Relaxed structures: Bi4Te2Se

In Bi4Te2Se, every Bi atom was replaced by Sc, Y or Sb. Each began in the structure of Bi4Te2Se, and the atoms and the lattice relaxed within its symmetry.

Sb4Te2Se (R-3m), held on the lattice of Bi4Te2Se, relaxed in PBEsol (VASP):
{"group": "R-3m", "cell": {"a": 4.38, "c": 40.83}, "sites": [["Sb", "6c", 0, 0, 0.148], ["Sb", "6c", 0, 0, 0.2912], ["Se", "3a", 0, 0, 0], ["Te", "6c", 0, 0, 0.4166]]}
